Relaxed structures: BaCaSn

In BaCaSn, a fraction x of the Ba atoms was replaced by Sr. Every composition used one cell of 12 atoms with 4 of these sites, and the atoms and the lattice relaxed.

BaCaSn (Pnma), relaxed in CAM-B3LYP+SOC (our DFT code):
{"group": "Pnma", "cell": {"a": 8.907, "b": 5.292, "c": 9.739}, "sites": [["Ba", "4c", 0.021, 0.25, 0.8192], ["Ca", "4c", 0.1427, 0.25, 0.429], ["Sn", "4c", 0.2244, 0.75, 0.608]]}

BaCaSn (Pnma), relaxed in LDA (SIESTA):
{"group": "Pnma", "cell": {"a": 8.628, "b": 5.188, "c": 9.437}, "sites": [["Ba", "4c", 0.0199, 0.25, 0.8166], ["Ca", "4c", 0.1457, 0.25, 0.4275], ["Sn", "4c", 0.2244, 0.75, 0.6076]]}

BaSrCa2Sn2 (Pmn21), relaxed in CAM-B3LYP+SOC (our DFT code):
{"group": "Pmn2_1", "cell": {"a": 5.21, "b": 8.703, "c": 9.685}, "sites": [["Ba", "2a", 0, 0.2691, 0.6801], ["Ca", "2a", 0, 0.3974, 0.0711], ["Ca", "2a", 0, 0.8912, 0.4306], ["Sn", "2a", 0, 0.0257, 0.1089], ["Sn", "2a", 0, 0.5151, 0.3896], ["Sr", "2a", 0, 0.7737, 0.8198]]}

BaSrCa2Sn2 (Pmn21), relaxed in LDA (SIESTA):
{"group": "Pmn2_1", "cell": {"a": 5.125, "b": 8.411, "c": 9.423}, "sites": [["Ba", "2a", 0, 0.2672, 0.6839], ["Ca", "2a", 0, 0.4017, 0.0721], ["Ca", "2a", 0, 0.8951, 0.4287], ["Sn", "2a", 0, 0.0252, 0.1083], ["Sn", "2a", 0, 0.5144, 0.3921], ["Sr", "2a", 0, 0.772, 0.8149]]}

SrCaSn (Pnma), relaxed in CAM-B3LYP+SOC (our DFT code):
{"group": "Pnma", "cell": {"a": 8.49, "b": 5.128, "c": 9.615}, "sites": [["Ca", "4c", 0.1461, 0.25, 0.4299], ["Sn", "4c", 0.235, 0.75, 0.6104], ["Sr", "4c", 0.0225, 0.25, 0.8208]]}

SrCaSn (Pnma), relaxed in LDA (SIESTA):
{"group": "Pnma", "cell": {"a": 8.172, "b": 5.071, "c": 9.38}, "sites": [["Ca", "4c", 0.1519, 0.25, 0.4283], ["Sn", "4c", 0.2363, 0.75, 0.6074], ["Sr", "4c", 0.0202, 0.25, 0.8143]]}
